Computed properties of LaPtPdIn (P-6m2)

The starting structure is a calculated one from the Open Quantum Materials Database.

Method
We optimised the atoms and lattice with plane-wave r2SCAN in our DFT code, keeping the symmetry. We then ran the hybrid HSE06 (our DFT code) on the result. For comparison we relaxed it with PBEsol (our DFT code) and the machine-learned potential PET-MAD-S 1.6.

Computing times, on virtual CPUs of a shared AMD EPYC server
Method | k-points | One run
r2SCAN (our DFT code) | 10×10×4 | 76 s on 1 CPU
r2SCAN (VASP) | 10×10×4 | not given
PBEsol (our DFT code) | 10×10×4 | 53 s on 1 CPU
SCAN+rVV10 (VASP) | 10×10×4 | not given
r2SCAN+SOC (our DFT code) | 10×10×4 | 1.9 min on 2 CPUs
HSE06 (our DFT code) | 10×10×4 | 87 s on 12 CPUs
HSE03 (our DFT code) | 10×10×4 | 58 s on 12 CPUs
PET-MAD-S 1.6 | n/a | under 1 s on 1 CPU
One run is the wall time to compute the 8-atom cell from scratch, at fixed geometry with those k-points, plus any analysis of its bands, orbitals and charges, which differs between methods.

HSE06 tends to make a metal's bands too wide and its moments too large, so a GGA is often nearer to measurement. The density of states is a broadened average over interpolated bands, and can be 20% or more from the value at the Fermi level itself.

Properties
Formation energy (eV/atom): r2SCAN gives −0.957, PBEsol gives −0.849, PET-MAD-S 1.6 gives −0.955
Volume per atom (Å³): r2SCAN gives 22.08, PBEsol gives 21.34, PET-MAD-S 1.6 gives 21.95
Bulk modulus (GPa): PBEsol gives 105, PET-MAD-S 1.6 gives 86
Density of states at E_F (states/eV per atom): r2SCAN gives 0.47, HSE06 gives 0.40, PBEsol gives 0.48
Shear modulus (GPa): PBEsol gives 36, PET-MAD-S 1.6 gives 32
Debye temperature from elasticity (K): PBEsol gives 221, PET-MAD-S 1.6 gives 207
Highest phonon at Γ (cm⁻¹): PBEsol gives 169, PET-MAD-S 1.6 gives 167

It has no band gap in r2SCAN. It has none in HSE06 or HSE03 either.

Stability
At 0 K, PBEsol finds no imaginary vibration at the zone centre.

Structure
The crystal is hexagonal (P-6m2). Its primitive cell in extended XYZ format, in Å:
8
Lattice="2.3224 4.0225 0 -4.6448 0 0 0 0 9.4521" pbc="T T T"
Pd 0 0 3.157
Pd 0 0 6.295
In -2.322 1.341 2.349
In -2.322 1.341 7.103
La 0 0 0
La 0 2.682 4.726
Pt 0 2.682 1.682
Pt 0 2.682 7.77